Relaxed structures: KAgO

In KAgO, every K atom was replaced by Na, Rb or Cs. Each began in the structure of KAgO, and the atoms and the lattice relaxed within its symmetry.

RbAgO (I4/mmm), held on the lattice of KAgO, relaxed in r2SCAN (VASP):
{"group": "I4/mmm", "cell": {"a": 9.842, "c": 5.45}, "sites": [["Ag", "8h", 0.1472, 0.1472, 0], ["O", "8i", 0, 0.2923, 0], ["Rb", "8j", 0, 0.3117, 0.5]]}

RbAgO (I4/mmm), held on the lattice of KAgO, relaxed in PBEsol (VASP):
{"group": "I4/mmm", "cell": {"a": 9.76, "c": 5.447}, "sites": [["Ag", "8h", 0.1471, 0.1471, 0], ["O", "8i", 0, 0.2926, 0], ["Rb", "8j", 0, 0.3104, 0.5]]}
